Relaxed structures: NiAgAl6

In NiAgAl6, every Ag atom was replaced by Cu, Ru or Pt. Each began in the structure of NiAgAl6, and the atoms and the lattice relaxed within its symmetry.

NiAgAl6 (P-6m2), unstable to distortion according to a learned potential, relaxed in PBE (VASP):
{"group": "P-6m2", "cell": {"a": 4.347, "c": 8.108}, "sites": [["Ag", "1a", 0, 0, 0], ["Al", "1e", "2/3", "1/3", 0], ["Al", "1f", "2/3", "1/3", 0.5], ["Al", "2g", 0, 0, 0.3368], ["Al", "2h", "1/3", "2/3", 0.1904], ["Ni", "1d", "1/3", "2/3", 0.5]]}

NiCuAl6 (P-6m2), unstable to distortion according to a learned potential, relaxed in PBE (VASP):
{"group": "P-6m2", "cell": {"a": 4.281, "c": 7.714}, "sites": [["Al", "1e", "2/3", "1/3", 0], ["Al", "1f", "2/3", "1/3", 0.5], ["Al", "2g", 0, 0, 0.3277], ["Al", "2h", "1/3", "2/3", 0.1778], ["Cu", "1a", 0, 0, 0], ["Ni", "1d", "1/3", "2/3", 0.5]]}

NiCuAl6 (P-6m2), held on the lattice of NiAgAl6, relaxed in PBE (VASP):
{"group": "P-6m2", "cell": {"a": 4.347, "c": 8.108}, "sites": [["Al", "1e", "2/3", "1/3", 0], ["Al", "1f", "2/3", "1/3", 0.5], ["Al", "2g", 0, 0, 0.3299], ["Al", "2h", "1/3", "2/3", 0.1796], ["Cu", "1a", 0, 0, 0], ["Ni", "1d", "1/3", "2/3", 0.5]]}
